Relaxed structures: Cd2HfSnO6

One point defect at a time was put into Cd2HfSnO6: O vacancy (site 2 of 2); Li interstitial. The perfect cell has 30 atoms. Its lattice was held, and the atoms relaxed.

Cd2HfSnO6 (R3), relaxed in r2SCAN+D3(BJ):
{"group": "R3", "cell": {"a": 5.524, "c": 14.152}, "sites": [["Cd", "3a", 0, 0, 0.4957], ["Cd", "3a", 0, 0, 0.9997], ["Hf", "3a", 0, 0, 0.2269], ["O", "9b", 0.0642, 0.343, 0.8004], ["O", "9b", 0.0656, 0.7194, 0.3015], ["Sn", "3a", 0, 0, 0.7254]]}

A neutral Li interstitial in Cd2HfSnO6 (R3), 30-atom cell, relaxed in r2SCAN:
31
Lattice="-5.5352 0 0 2.7676 4.7936 0 0 0 -14.2072" pbc="T T T"
Cd 2.701 4.788 -14.143
O -1.778 2.866 -13.857
O 1.007 1.861 -13.731
O 0.544 4.679 -13.666
Hf -2.804 1.568 -12.629
Cd -0.003 3.182 -11.611
O -3.842 0.287 -11.368
O -1.14 1.322 -11.4
O -3.358 3.125 -11.368
Sn 2.747 4.782 -10.338
Cd -2.786 1.591 -9.384
O 0.557 1.531 -9.082
O -1.742 3.514 -9.054
O 1.115 4.507 -9.09
Hf -0.006 3.183 -8.062
Cd -2.759 4.747 -7.065
O -1.085 1.855 -6.729
O -3.88 2.858 -6.724
O -0.568 4.727 -6.688
Sn -2.753 1.568 -5.565
Cd -0.022 3.065 -5.101
O -1.729 0.221 -4.307
O -4.383 1.344 -4.313
O -2.126 3.143 -4.27
Hf -5.49 0.054 -3.242
Li 0.188 4.067 -3.002
Cd -2.77 1.769 -2.001
O -0.558 1.623 -1.945
O 1.605 3.634 -1.899
O -1.114 4.562 -1.874
Sn -0.049 3.162 -0.675

A neutral Li interstitial in Cd2HfSnO6 (R3), 30-atom cell, relaxed in PBEsol:
31
Lattice="-5.523 0 0 2.7615 4.783 0 0 0 -14.2168" pbc="T T T"
Cd 2.697 4.782 -14.181
O -1.778 2.884 -13.842
O 0.993 1.846 -13.721
O 0.567 4.678 -13.665
Hf -2.797 1.569 -12.64
Cd -0.005 3.176 -11.615
O -3.822 0.279 -11.375
O -1.143 1.336 -11.397
O -3.366 3.109 -11.366
Sn 2.741 4.773 -10.348
Cd -2.778 1.59 -9.414
O 0.571 1.527 -9.082
O -1.743 3.497 -9.056
O 1.107 4.511 -9.09
Hf -0.005 3.177 -8.074
Cd -2.752 4.735 -7.08
O -1.075 1.839 -6.741
O -3.868 2.864 -6.732
O -0.581 4.712 -6.693
Sn -2.747 1.564 -5.567
Cd -0.023 3.06 -5.132
O -1.735 0.207 -4.295
O -4.379 1.366 -4.297
O -2.102 3.141 -4.258
Hf -5.482 0.058 -3.24
Li 0.172 3.984 -3.005
Cd -2.762 1.758 -2.066
O -0.566 1.629 -1.949
O 1.618 3.619 -1.893
O -1.107 4.569 -1.872
Sn -0.048 3.161 -0.658

A neutral Li interstitial in Cd2HfSnO6 (R3), 30-atom cell, relaxed in r2SCAN+D3(BJ):
31
Lattice="-5.5237 0 0 2.7619 4.7837 0 0 0 -14.1522" pbc="T T T"
Cd 2.692 4.777 -14.077
O -1.784 2.852 -13.819
O 1.006 1.854 -13.686
O 0.54 4.662 -13.611
Hf -2.799 1.562 -12.578
Cd -0.001 3.175 -11.56
O -1.134 1.318 -11.364
O -3.836 0.282 -11.326
O -3.349 3.118 -11.327
Sn 2.741 4.772 -10.299
Cd -2.781 1.589 -9.332
O 0.556 1.529 -9.051
O 1.112 4.501 -9.059
O -1.74 3.508 -9.019
Hf -0.006 3.178 -8.03
Cd -2.751 4.736 -7.029
O -1.081 1.851 -6.707
O -3.869 2.851 -6.703
O -0.565 4.719 -6.665
Sn -2.743 1.566 -5.543
Cd -0.017 3.054 -5.074
O -1.718 0.218 -4.304
O -4.366 1.34 -4.294
O -2.116 3.137 -4.256
Hf -5.478 0.052 -3.23
Li 0.184 4.084 -2.994
Cd -2.769 1.767 -1.962
O -0.561 1.619 -1.945
O 1.596 3.63 -1.897
O -1.115 4.556 -1.862
Sn -0.051 3.153 -0.679
